Relaxed structures: In4GaAs4Sb

Films of In4GaAs4Sb were cut with (010) or (100) faces. Each has the bulk's composition, and bare surfaces. Indices refer to the conventional cell of the ordered crystal (Imm2). On the tetragonal axes of the simpler crystal in which Ga and In aren't told apart, (010) is of the type {100} and (100) is of the type {100}. The in-plane lattice was held at the bulk's, and all atoms relaxed.

In4GaAs4Sb (Imm2), relaxed in r2SCAN+D3(BJ):
{"group": "Imm2", "cell": {"a": 4.306, "b": 4.307, "c": 30.351}, "sites": [["As", "2a", 0, 0, 0.1957], ["As", "2a", 0, 0, 0.3956], ["As", "2a", 0, 0, 0.6103], ["As", "2a", 0, 0, 0.7957], ["Ga", "2b", 0, 0.5, 0.653], ["In", "2b", 0, 0.5, 0.06], ["In", "2b", 0, 0.5, 0.2458], ["In", "2b", 0, 0.5, 0.4456], ["In", "2b", 0, 0.5, 0.8455], ["Sb", "2a", 0, 0, 0.0028]]}

The (010) surface of In4GaAs4Sb (Imm2), 8.6 Å film, relaxed in r2SCAN:
40
Lattice="4.3271 0 0 0 30.5121 0 0 0 19.479" pbc="T T F"
As 2.164 27.205 5.881
As 2.164 3.64 6.236
Sb 2.164 15.324 6.324
As 2.164 20.946 6.329
As 2.164 9.274 6.429
In 0 25.984 6.725
In 0 2.26 6.755
In 0 7.962 7.125
Ga 0 19.969 7.18
In 0 13.927 7.351
In 2.164 28.686 8.078
Sb 0 30.448 8.303
In 2.164 22.561 8.437
Ga 2.164 4.593 8.504
As 0 24.102 8.535
As 0 5.911 8.741
In 2.164 10.478 8.789
In 2.164 16.776 8.766
As 0 18.329 8.984
As 0 12.001 9.109
As 2.164 27.257 10.37
As 2.164 3.073 10.495
In 0 1.52 10.713
As 2.164 21.167 10.738
In 0 25.734 10.69
As 2.164 8.846 10.944
In 0 7.305 11.042
Ga 0 19.849 10.975
Sb 2.164 15.192 11.176
In 0 13.43 11.401
In 2.164 29.183 12.128
Ga 2.164 4.713 12.299
In 2.164 23.218 12.354
In 2.164 17.516 12.724
In 2.164 10.728 12.754
As 0 5.69 13.15
As 0 24.53 13.05
Sb 0 0.068 13.155
As 0 18.896 13.243
As 0 11.949 13.598

The (010) surface of In4GaAs4Sb (Imm2), 8.6 Å film, relaxed in PBEsol:
40
Lattice="4.3166 0 0 0 30.3133 0 0 0 19.479" pbc="T T F"
As 2.158 27.032 5.875
As 2.158 3.616 6.235
Sb 2.158 15.224 6.33
As 2.158 20.818 6.322
As 2.158 9.221 6.432
In 0 25.826 6.749
In 0 2.246 6.789
In 0 7.921 7.158
Ga 0 19.85 7.192
In 0 13.851 7.384
In 2.158 28.493 8.074
Sb 0 30.24 8.323
In 2.158 22.408 8.438
Ga 2.158 4.555 8.505
As 0 23.94 8.545
As 0 5.863 8.752
In 2.158 10.408 8.792
In 2.158 16.66 8.764
As 0 18.2 8.988
As 0 11.919 9.126
As 2.158 27.076 10.353
As 2.158 3.044 10.491
In 0 1.503 10.715
As 2.158 21.019 10.726
In 0 25.564 10.687
As 2.158 8.784 10.934
In 0 7.251 11.04
Ga 0 19.712 10.974
Sb 2.158 15.084 11.156
In 0 13.336 11.405
In 2.158 29.008 12.095
Ga 2.158 4.693 12.287
In 2.158 23.078 12.321
In 2.158 10.669 12.73
In 2.158 17.403 12.69
As 0 24.377 13.047
Sb 0 0.067 13.149
As 0 5.661 13.157
As 0 18.773 13.244
As 0 11.875 13.604

The (100) surface of In4GaAs4Sb (Imm2), 8.6 Å film, relaxed in r2SCAN:
40
Lattice="30.5121 0 0 0 4.3292 0 0 0 19.4749" pbc="T T F"
Sb 15.306 2.165 6.1
As 27.213 2.165 6.105
As 3.469 2.165 6.198
As 9.066 2.165 6.272
As 21.101 2.165 6.45
In 28.528 0 6.782
Ga 4.475 0 7.008
In 10.32 0 7.076
In 16.713 0 7.114
In 22.426 0 7.102
In 1.946 2.165 8.37
Sb 0.183 0 8.55
In 7.697 2.165 8.54
In 13.833 2.165 8.529
In 26.003 2.165 8.466
Ga 19.994 2.165 8.644
As 24.477 0 8.709
As 6.161 0 8.765
As 12.292 0 8.795
As 18.663 0 8.846
As 3.407 2.165 10.629
As 21.417 2.165 10.71
As 27.548 2.165 10.68
Ga 4.737 0 10.831
As 9.221 2.165 10.766
In 22.953 0 10.935
In 29.089 0 10.946
Sb 15.439 2.165 10.925
In 10.747 0 11.009
In 17.202 0 11.105
In 1.457 2.165 12.361
In 7.17 2.165 12.373
In 25.576 2.165 12.399
Ga 19.731 2.165 12.467
In 13.272 2.165 12.693
As 5.845 0 13.025
As 24.322 0 13.202
As 18.725 0 13.277
Sb 0.05 0 13.375
As 11.957 0 13.37

The (100) surface of In4GaAs4Sb (Imm2), 8.6 Å film, relaxed in PBEsol:
40
Lattice="30.3133 0 0 0 4.3193 0 0 0 19.4749" pbc="T T F"
Sb 15.211 2.16 6.083
As 27.044 2.16 6.123
As 3.418 2.16 6.207
As 8.988 2.16 6.268
As 20.98 2.16 6.436
In 28.347 0 6.83
Ga 4.419 0 7.031
In 10.231 0 7.093
In 16.592 0 7.126
In 22.289 0 7.128
In 1.937 2.16 8.396
In 7.643 2.16 8.541
In 13.747 2.16 8.501
In 25.85 2.16 8.483
Sb 0.187 0 8.595
Ga 19.872 2.16 8.627
As 24.333 0 8.732
As 6.117 0 8.778
As 12.22 0 8.783
As 18.552 0 8.837
As 3.396 2.16 10.638
As 9.177 2.16 10.743
As 21.274 2.16 10.697
As 27.376 2.16 10.692
Ga 4.716 0 10.848
In 22.799 0 10.934
Sb 15.343 2.16 10.879
In 10.693 0 10.992
In 28.904 0 10.974
In 17.093 0 11.079
In 1.435 2.16 12.349
In 7.132 2.16 12.347
Ga 19.576 2.16 12.444
In 25.388 2.16 12.382
In 13.19 2.16 12.645
As 5.824 0 13.038
As 24.145 0 13.207
As 18.575 0 13.268
Sb 0.054 0 13.391
As 11.887 0 13.352

The (100) surface of In4GaAs4Sb (Imm2), 8.6 Å film, relaxed in r2SCAN+D3(BJ):
40
Lattice="30.3447 0 0 0 4.3072 0 0 0 19.4749" pbc="T T F"
Sb 15.212 2.154 6.113
As 27.05 2.154 6.085
As 3.467 2.154 6.176
As 9.024 2.154 6.274
As 20.96 2.154 6.45
In 28.368 0 6.769
Ga 4.466 0 6.999
In 10.276 0 7.09
In 16.618 0 7.136
In 22.29 0 7.103
In 1.944 2.154 8.343
In 25.858 2.154 8.448
Sb 0.183 0 8.534
In 7.664 2.154 8.54
In 13.764 2.154 8.549
As 24.337 0 8.707
Ga 19.879 2.154 8.653
As 6.131 0 8.768
As 12.227 0 8.823
As 18.557 0 8.871
As 3.384 2.154 10.604
As 21.303 2.154 10.707
As 27.4 2.154 10.652
Ga 4.707 0 10.822
As 9.164 2.154 10.768
In 22.836 0 10.935
In 28.937 0 10.926
Sb 15.355 2.154 10.941
In 10.686 0 11.027
In 17.116 0 11.132
In 1.446 2.154 12.339
In 7.118 2.154 12.372
In 25.448 2.154 12.385
Ga 19.638 2.154 12.476
In 13.196 2.154 12.706
As 5.787 0 13.025
As 24.197 0 13.201
As 18.639 0 13.298
Sb 0.04 0 13.362
As 11.877 0 13.39
